Crystal record: Sc3TiNiPd3 (C2/c)

This crystal was built from Sc3TiPd4 (I4/mmm) by replacing 25% of the Pd by Ni in an ordered pattern.

Method
PBEsol: plane-wave DFT (VASP), gave the structure
PET-OMat-S: machine-learned potential, relaxed for itself

Computing times, on virtual CPUs of a shared Intel Xeon server
Method | k-points | One run
PBEsol (VASP) | 5×5×5 | 2.8 min on 8 CPUs
PET-OMat-S | n/a | under 1 s on 1 CPU
One run is the wall time to compute the 16-atom cell from scratch, at fixed geometry with those k-points, plus any analysis of its bands, orbitals and charges, which differs between methods.

The properties listed below are for a state with no moment on Ni. The density of states is a broadened average over interpolated bands, and can be 20% or more from the value at the Fermi level itself.

Structure
The crystal is monoclinic (C2/c). Its primitive cell in fractional coordinates:
a, b, c = 6.483, 6.362, 7.154 Å; α, β, γ = 90.33°, 63.06°, 90.74°
Sc 0 0 0
Sc 0.5 0.5 0
Sc 0.265 0.0045 0.4943
Sc 0.7408 0.4955 0.4943
Sc 0.2592 0.5045 0.5057
Sc 0.735 0.9955 0.5057
Ti 0.5 0 0
Ti 0 0.5 0
Pd 0.8748 0.25 0.7504
Pd 0.1252 0.75 0.2496
Pd 0.3635 0.25 0.773
Pd 0.8785 0.75 0.743
Pd 0.1215 0.25 0.257
Pd 0.6365 0.75 0.227
Ni 0.3508 0.75 0.7985
Ni 0.6492 0.25 0.2015

Stability
At 0 K, PET-OMat-S finds a vibration that is very soft or unstable. Its PBEsol energy of mixing from Sc3TiPd4 and Sc3TiNi4 in the I4/mmm structure is +8 meV/atom.

Properties
Property | PBEsol | PET-OMat-S
Formation energy (eV/atom) | −0.679 | −0.681
Volume per atom (Å³) | 16.44 | 17.16
Bulk modulus (GPa) | n/a | 115
Density of states within 0.4 eV of E_F (states/eV per atom) | 0.90 | n/a

It has no band gap in PBEsol.